Relaxed structures: InGaSTe

In InGaSTe, every In atom was replaced by Li, Cu, Au or Tl. Each began in the structure of InGaSTe, and the atoms and the lattice relaxed within its symmetry.

LiGaSTe (Pm), held on the lattice of InGaSTe, relaxed in PBE (GPAW):
{"group": "Pm", "cell": {"a": 6.111, "b": 4.093, "c": 9.932, "beta": 91.34}, "sites": [["Ga", "1a", 0.1237, 0, 0.322], ["Ga", "1a", 0.885, 0, 0.6214], ["Li", "1b", 0.333, 0.5, 0.7456], ["Li", "1b", 0.5594, 0.5, 0.3527], ["S", "1a", 0.7627, 0, 0.3933], ["S", "1b", 0.2259, 0.5, 0.2133], ["Te", "1a", 0.3067, 0, 0.5701], ["Te", "1b", 0.8034, 0.5, 0.7817]]}
